Relaxed structures: RuAl2B6

The Al and Ru atoms of RuAl2B6 were arranged in different patterns on the sites that they share. All patterns used one cell of 18 atoms with 6 of these sites, and the atoms and the lattice relaxed.

RuAl2B6 (R-3m), R-3m order with 67% unlike pairs, relaxed in PBE:
{"group": "R-3m", "cell": {"a": 5.212, "c": 9.88}, "sites": [["Al", "6c", 0, 0, 0.1656], ["B", "18f", 0, 0.3335, 0], ["Ru", "3b", 0, 0, 0.5]]}

RuAl2B6 (R-3m), R-3m order with 58% unlike pairs, relaxed in PBE:
{"group": "R-3m", "cell": {"a": 5.218, "c": 19.675}, "sites": [["Al", "6c", 0, 0, 0.0842], ["Al", "6c", 0, 0, 0.2457], ["B", "18f", 0, 0.3316, 0], ["B", "18g", 0, 0.334, 0.5], ["Ru", "6c", 0, 0, 0.4097]]}

RuAl2B6 (R-3m), R-3m order with 42% unlike pairs, relaxed in PBE:
{"group": "R-3m", "cell": {"a": 5.19, "c": 19.773}, "sites": [["Al", "3a", 0, 0, 0], ["Al", "3b", 0, 0, 0.5], ["Al", "6c", 0, 0, 0.1648], ["B", "36i", 0.0002, 0.335, 0.0853], ["Ru", "6c", 0, 0, 0.3319]]}
